Relaxed structures: BaCu2S2

In BaCu2S2, every Cu atom was replaced by Ag or Au. Each began in the structure of BaCu2S2, and the atoms and the lattice relaxed within its symmetry.

BaCu2S2 (I4/mmm), relaxed in r2SCAN (VASP):
{"group": "I4/mmm", "cell": {"a": 3.887, "c": 12.636}, "sites": [["Ba", "2a", 0, 0, 0], ["Cu", "4d", 0, 0.5, 0.25], ["S", "4e", 0, 0, 0.36]]}

BaCu2S2 (I4/mmm), relaxed in PBE (SIESTA):
{"group": "I4/mmm", "cell": {"a": 3.946, "c": 12.609}, "sites": [["Ba", "2a", 0, 0, 0], ["Cu", "4d", 0, 0.5, 0.25], ["S", "4e", 0, 0, 0.362]]}

BaAg2S2 (I4/mmm), relaxed in r2SCAN (VASP):
{"group": "I4/mmm", "cell": {"a": 4.074, "c": 13.683}, "sites": [["Ag", "4d", 0, 0.5, 0.25], ["Ba", "2a", 0, 0, 0], ["S", "4e", 0, 0, 0.3773]]}

BaAg2S2 (I4/mmm), relaxed in PBE (SIESTA):
{"group": "I4/mmm", "cell": {"a": 4.141, "c": 13.631}, "sites": [["Ag", "4d", 0, 0.5, 0.25], ["Ba", "2a", 0, 0, 0], ["S", "4e", 0, 0, 0.3786]]}

BaAu2S2 (I4/mmm), unstable to distortion according to a learned potential, relaxed in PBEsol (VASP):
{"group": "I4/mmm", "cell": {"a": 4.033, "c": 13.118}, "sites": [["Au", "4d", 0, 0.5, 0.25], ["Ba", "2a", 0, 0, 0], ["S", "4e", 0, 0, 0.3842]]}

BaAu2S2 (I4/mmm), unstable to distortion according to a learned potential, relaxed in PBE (SIESTA):
{"group": "I4/mmm", "cell": {"a": 4.146, "c": 13.41}, "sites": [["Au", "4d", 0, 0.5, 0.25], ["Ba", "2a", 0, 0, 0], ["S", "4e", 0, 0, 0.385]]}
